Relaxed structures: CaCuSn

One point defect at a time was put into CaCuSn: Ca vacancy; Sn vacancy; Ca interstitial. The perfect cell has 27 atoms. Its lattice was held, and the atoms relaxed.

CaCuSn (P31m), relaxed in r2SCAN:
{"group": "P31m", "cell": {"a": 7.415, "c": 4.098}, "sites": [["Ca", "3c", 0, 0.5943, 0.9999], ["Cu", "1a", 0, 0, 0.0003], ["Cu", "2b", "1/3", "2/3", 0.4999], ["Sn", "3c", 0, 0.256, 0.5]]}

CaCuSn (P31m), relaxed in PBEsol:
{"group": "P31m", "cell": {"a": 7.347, "c": 4.055}, "sites": [["Ca", "3c", 0, 0.5935, 0], ["Cu", "1a", 0, 0, 0.0002], ["Cu", "2b", "1/3", "2/3", 0.4999], ["Sn", "3c", 0, 0.2559, 0.5]]}

A neutral Ca vacancy in CaCuSn (P31m), 27-atom cell, relaxed in r2SCAN:
26
Lattice="7.4146 0 -4.0977 -3.7073 -6.4212 -4.0977 -3.7073 6.4212 -4.0977" pbc="T T T"
Cu 3.691 -6.392 -8.209
Cu 0.065 -0.113 -8.19
Ca -2.987 -0.006 -8.198
Ca 1.499 2.584 -8.198
Sn 2.731 -4.729 -6.215
Cu -3.731 -2.136 -6.193
Cu -3.719 2.135 -6.155
Cu 3.716 2.163 -6.193
Cu 0.011 4.288 -6.155
Cu 0.016 -4.271 -6.088
Cu 3.69 -2.149 -6.088
Sn -0.892 -1.656 -6.139
Sn 1.88 -0.055 -6.139
Sn -5.543 -0.04 -6.14
Sn -0.935 1.62 -6.138
Sn 2.806 4.78 -6.14
Ca -2.22 -3.796 -4.108
Ca 1.511 -2.617 -4.073
Ca -3.037 -0.003 -4.087
Cu -0.005 0.009 -4.087
Ca 4.398 0.025 -4.108
Ca 1.521 2.628 -4.087
Ca -2.208 3.825 -4.121
Sn -0.952 -1.622 -2.057
Sn 1.88 0.014 -2.057
Sn -0.983 1.703 -2.006

A neutral Ca vacancy in CaCuSn (P31m), 27-atom cell, relaxed in PBEsol:
26
Lattice="7.3465 0 -4.0552 -3.6733 -6.3623 -4.0552 -3.6733 6.3623 -4.0552" pbc="T T T"
Cu 3.661 -6.341 -8.118
Cu 0.048 -0.083 -8.11
Ca -2.971 -0.005 -8.115
Ca 1.49 2.571 -8.115
Sn 2.704 -4.684 -6.158
Cu -3.688 -2.116 -6.119
Sn -0.882 -1.643 -6.086
Sn 1.864 -0.058 -6.086
Sn -5.491 -0.044 -6.07
Sn -0.925 1.602 -6.08
Cu -3.682 2.113 -6.091
Cu 3.676 2.136 -6.119
Cu 0.011 4.245 -6.091
Sn 2.783 4.734 -6.07
Cu 0.014 -4.233 -6.037
Cu 3.659 -2.129 -6.037
Ca -2.191 -3.755 -4.062
Ca 4.347 0.02 -4.062
Ca -2.181 3.778 -4.076
Ca 1.5 -2.598 -4.033
Ca -3.006 -0.003 -4.046
Cu -0.005 0.008 -4.045
Ca 1.506 2.602 -4.046
Sn -0.94 -1.603 -2.033
Sn 1.859 0.013 -2.033
Sn -0.978 1.695 -1.964

A neutral Sn vacancy in CaCuSn (P31m), 27-atom cell, relaxed in r2SCAN:
26
Lattice="7.4146 0 -4.0977 -3.7073 -6.4212 -4.0977 -3.7073 6.4212 -4.0977" pbc="T T T"
Sn -0.882 -1.624 -10.242
Sn 1.848 -0.049 -10.242
Ca -3.003 -0.014 -8.238
Ca 1.514 2.594 -8.238
Ca 1.52 -2.633 -8.073
Cu 0.073 -0.127 -8.122
Sn -0.95 1.645 -6.26
Cu -3.706 2.143 -6.234
Cu -0.003 4.282 -6.234
Cu -0.28 -4.233 -6.09
Cu -3.727 -2.128 -6.105
Cu 3.806 -1.874 -6.09
Sn -1.014 -1.641 -6.092
Sn 1.928 0.058 -6.092
Cu 3.706 2.164 -6.105
Ca 1.522 -2.636 -4.211
Cu -3.605 6.244 -4.178
Cu -0.017 0.03 -4.117
Ca -3.01 0.054 -4.121
Ca 1.459 2.634 -4.121
Ca -2.162 3.745 -4.117
Ca -2.317 -3.875 -4.002
Ca 4.514 0.069 -4.002
Sn -0.902 -1.668 -2.114
Sn 1.895 -0.053 -2.114
Sn -0.965 1.671 -1.963

A neutral Sn vacancy in CaCuSn (P31m), 27-atom cell, relaxed in PBEsol:
26
Lattice="7.3465 0 -4.0552 -3.6733 -6.3623 -4.0552 -3.6733 6.3623 -4.0552" pbc="T T T"
Ca -2.976 -0.01 -8.155
Ca 1.497 2.573 -8.155
Ca 1.514 -2.622 -7.989
Cu 0.069 -0.119 -8.047
Sn -0.939 1.627 -6.181
Cu -3.675 2.115 -6.166
Cu 0.006 4.24 -6.166
Sn -5.508 -0.046 -6.083
Sn 2.794 4.747 -6.083
Cu -0.262 -4.197 -6.027
Cu -3.695 -2.108 -6.043
Cu 3.765 -1.871 -6.027
Sn -1.002 -1.622 -6.018
Sn 1.906 0.057 -6.018
Cu 3.673 2.146 -6.043
Ca 1.515 -2.624 -4.166
Cu -0.023 0.04 -4.07
Ca -2.998 0.053 -4.073
Ca 1.453 2.623 -4.073
Ca -2.144 3.713 -4.077
Cu -3.583 6.206 -4.129
Ca -2.298 -3.837 -3.964
Ca 4.472 0.072 -3.964
Sn -0.894 -1.656 -2.099
Sn 1.881 -0.053 -2.099
Sn -0.951 1.647 -1.96

A neutral Ca interstitial in CaCuSn (P31m), 27-atom cell, relaxed in r2SCAN:
28
Lattice="7.4146 0 -4.0977 -3.7073 -6.4212 -4.0977 -3.7073 6.4212 -4.0977" pbc="T T T"
Sn 1.783 -0.064 -10.272
Ca 1.405 2.441 -8.164
Ca 1.209 -2.623 -8.078
Ca -2.969 0.044 -8.106
Cu -0.11 -0.043 -8.128
Sn 2.027 -0.116 -6.302
Sn -1.132 1.788 -6.281
Cu -0.115 4.261 -6.335
Sn 2.702 -4.884 -6.227
Cu -0.136 -4.368 -6.183
Cu 3.651 -2.271 -6.24
Cu -3.803 2.063 -6.182
Sn 2.724 4.749 -6.213
Sn -1.147 -1.759 -6.139
Cu -3.906 -2.129 -5.994
Cu 3.555 2.097 -5.98
Ca 1.402 -2.7 -4.266
Ca 4.606 -0.288 -4.232
Ca -3.086 -0.006 -4.165
Ca 1.055 3.122 -4.19
Ca -2.279 -3.889 -4.138
Ca -2.38 3.712 -4.074
Cu 2.55 1.096 -4.014
Ca -0.023 0.089 -3.945
Sn -1.07 -1.961 -1.986
Sn 2.096 -0.152 -1.775
Sn -1.182 1.857 -1.82
Cu -0.011 -0.066 -0.136

A neutral Ca interstitial in CaCuSn (P31m), 27-atom cell, relaxed in PBEsol:
28
Lattice="7.3465 0 -4.0552 -3.6733 -6.3623 -4.0552 -3.6733 6.3623 -4.0552" pbc="T T T"
Sn 1.774 -0.069 -10.158
Cu -0.113 -0.044 -8.056
Ca 1.394 2.431 -8.106
Ca 1.196 -2.603 -8.001
Ca -2.953 0.033 -8.016
Sn 1.991 -0.103 -6.251
Cu -0.106 4.219 -6.282
Sn 2.658 -4.838 -6.171
Cu 3.612 -2.253 -6.204
Sn -1.109 1.76 -6.225
Sn 2.688 4.695 -6.153
Cu -0.112 -4.324 -6.085
Sn -1.124 -1.743 -6.068
Cu -3.765 2.037 -6.12
Cu -3.867 -2.113 -5.895
Cu 3.517 2.086 -5.943
Ca 1.403 -2.666 -4.215
Ca 4.534 -0.309 -4.201
Ca -2.251 -3.856 -4.085
Ca -3.044 -0.001 -4.112
Ca 1.017 3.111 -4.131
Cu 2.535 1.129 -3.961
Ca -2.35 3.662 -4.025
Ca -0.006 0.105 -3.92
Sn -1.037 -1.92 -1.981
Sn -1.168 1.81 -1.784
Sn 2.058 -0.156 -1.75
Cu -0.026 -0.079 -0.117
